Relaxed structures: Ga2AlNP2

Biaxial strain was applied to Ga2AlNP2 in the (001) plane. Positive strain is tensile. Indices refer to the conventional cell of the ordered crystal (I-4m2). The atoms and the rest of the lattice relaxed, so that the only stress is the imposed one.

Ga2AlNP2 (I-4m2), relaxed in rSCAN (GPAW):
{"group": "I-4m2", "cell": {"a": 3.656, "c": 15.401}, "sites": [["Al", "2b", 0, 0, 0.5], ["Ga", "4e", 0, 0, 0.1857], ["N", "2c", 0, 0.5, 0.25], ["P", "4f", 0, 0.5, 0.5924]]}

Ga2AlNP2 (I-4m2), -1.2% biaxial strain in the (001) plane, relaxed in r2SCAN (VASP):
{"group": "I-4m2", "cell": {"a": 3.605, "c": 15.533}, "sites": [["Al", "2b", 0, 0, 0.5], ["Ga", "4e", 0, 0, 0.1854], ["N", "2c", 0, 0.5, 0.25], ["P", "4f", 0, 0.5, 0.5929]]}

Ga2AlNP2 (I-4m2), -1.2% biaxial strain in the (001) plane, relaxed in PBEsol (Quantum ESPRESSO):
{"group": "I-4m2", "cell": {"a": 3.596, "c": 15.53}, "sites": [["Al", "2b", 0, 0, 0.5], ["Ga", "4e", 0, 0, 0.1857], ["N", "2c", 0, 0.5, 0.25], ["P", "4f", 0, 0.5, 0.5932]]}

Ga2AlNP2 (I-4m2), -1.2% biaxial strain in the (001) plane, relaxed in rSCAN (GPAW):
{"group": "I-4m2", "cell": {"a": 3.612, "c": 15.589}, "sites": [["Al", "2b", 0, 0, 0.5], ["Ga", "4e", 0, 0, 0.1853], ["N", "2c", 0, 0.5, 0.25], ["P", "4f", 0, 0.5, 0.5923]]}

Ga2AlNP2 (I-4m2), -2.4% biaxial strain in the (001) plane, relaxed in r2SCAN (VASP):
{"group": "I-4m2", "cell": {"a": 3.561, "c": 15.71}, "sites": [["Al", "2b", 0, 0, 0.5], ["Ga", "4e", 0, 0, 0.185], ["N", "2c", 0, 0.5, 0.25], ["P", "4f", 0, 0.5, 0.5927]]}

Ga2AlNP2 (I-4m2), -2.4% biaxial strain in the (001) plane, relaxed in PBEsol (Quantum ESPRESSO):
{"group": "I-4m2", "cell": {"a": 3.552, "c": 15.713}, "sites": [["Al", "2b", 0, 0, 0.5], ["Ga", "4e", 0, 0, 0.1855], ["N", "2c", 0, 0.5, 0.25], ["P", "4f", 0, 0.5, 0.593]]}

Ga2AlNP2 (I-4m2), -2.4% biaxial strain in the (001) plane, relaxed in rSCAN (GPAW):
{"group": "I-4m2", "cell": {"a": 3.569, "c": 15.773}, "sites": [["Al", "2b", 0, 0, 0.5], ["Ga", "4e", 0, 0, 0.185], ["N", "2c", 0, 0.5, 0.25], ["P", "4f", 0, 0.5, 0.5921]]}

Ga2AlNP2 (I-4m2), -3.6% biaxial strain in the (001) plane, relaxed in r2SCAN (VASP):
{"group": "I-4m2", "cell": {"a": 3.517, "c": 15.887}, "sites": [["Al", "2b", 0, 0, 0.5], ["Ga", "4e", 0, 0, 0.1848], ["N", "2c", 0, 0.5, 0.25], ["P", "4f", 0, 0.5, 0.5926]]}

Ga2AlNP2 (I-4m2), -3.6% biaxial strain in the (001) plane, relaxed in PBEsol (Quantum ESPRESSO):
{"group": "I-4m2", "cell": {"a": 3.508, "c": 15.893}, "sites": [["Al", "2b", 0, 0, 0.5], ["Ga", "4e", 0, 0, 0.1852], ["N", "2c", 0, 0.5, 0.25], ["P", "4f", 0, 0.5, 0.5929]]}

Ga2AlNP2 (I-4m2), -3.6% biaxial strain in the (001) plane, relaxed in rSCAN (GPAW):
{"group": "I-4m2", "cell": {"a": 3.525, "c": 15.954}, "sites": [["Al", "2b", 0, 0, 0.5], ["Ga", "4e", 0, 0, 0.1847], ["N", "2c", 0, 0.5, 0.25], ["P", "4f", 0, 0.5, 0.5919]]}

Ga2AlNP2 (I-4m2), -3.6% biaxial strain in the (001) plane, other dimensions held, relaxed in r2SCAN (VASP):
{"group": "I-4m2", "cell": {"a": 3.517, "c": 15.358}, "sites": [["Al", "2b", 0, 0, 0.5], ["Ga", "4e", 0, 0, 0.1857], ["N", "2c", 0, 0.5, 0.25], ["P", "4f", 0, 0.5, 0.593]]}

Ga2AlNP2 (I-4m2), -3.6% biaxial strain in the (001) plane, other dimensions held, relaxed in PBEsol (Quantum ESPRESSO):
{"group": "I-4m2", "cell": {"a": 3.508, "c": 15.342}, "sites": [["Al", "2b", 0, 0, 0.5], ["Ga", "4e", 0, 0, 0.1861], ["N", "2c", 0, 0.5, 0.25], ["P", "4f", 0, 0.5, 0.5933]]}

Ga2AlNP2 (I-4m2), -3.6% biaxial strain in the (001) plane, other dimensions held, relaxed in rSCAN (GPAW):
{"group": "I-4m2", "cell": {"a": 3.525, "c": 15.402}, "sites": [["Al", "2b", 0, 0, 0.5], ["Ga", "4e", 0, 0, 0.1856], ["N", "2c", 0, 0.5, 0.25], ["P", "4f", 0, 0.5, 0.5922]]}
